Relaxed structures: TaWSe4

Biaxial strain was applied to TaWSe4 in the (0001) plane. Positive strain is tensile. The atoms and the rest of the lattice relaxed, so that the only stress is the imposed one.

TaWSe4 (P-6m2), +1.5% biaxial strain in the (0001) plane, relaxed in rev-vdW-DF2 (VASP):
{"group": "P-6m2", "cell": {"a": 3.426, "c": 12.899}, "sites": [["Se", "2g", 0, 0, 0.3727], ["Se", "2h", "1/3", "2/3", 0.131], ["Ta", "1a", 0, 0, 0], ["W", "1d", "1/3", "2/3", 0.5]]}

TaWSe4 (P-6m2), +3% biaxial strain in the (0001) plane, relaxed in rev-vdW-DF2 (VASP):
{"group": "P-6m2", "cell": {"a": 3.477, "c": 12.832}, "sites": [["Se", "2g", 0, 0, 0.3734], ["Se", "2h", "1/3", "2/3", 0.1303], ["Ta", "1a", 0, 0, 0], ["W", "1d", "1/3", "2/3", 0.5]]}

TaWSe4 (P-6m2), +4.5% biaxial strain in the (0001) plane, relaxed in rev-vdW-DF2 (VASP):
{"group": "P-6m2", "cell": {"a": 3.528, "c": 12.772}, "sites": [["Se", "2g", 0, 0, 0.374], ["Se", "2h", "1/3", "2/3", 0.1297], ["Ta", "1a", 0, 0, 0], ["W", "1d", "1/3", "2/3", 0.5]]}

TaWSe4 (P-6m2), +4.5% biaxial strain in the (0001) plane, other dimensions held, relaxed in rev-vdW-DF2 (VASP):
{"group": "P-6m2", "cell": {"a": 3.528, "c": 12.971}, "sites": [["Se", "2g", 0, 0, 0.3758], ["Se", "2h", "1/3", "2/3", 0.1279], ["Ta", "1a", 0, 0, 0], ["W", "1d", "1/3", "2/3", 0.5]]}
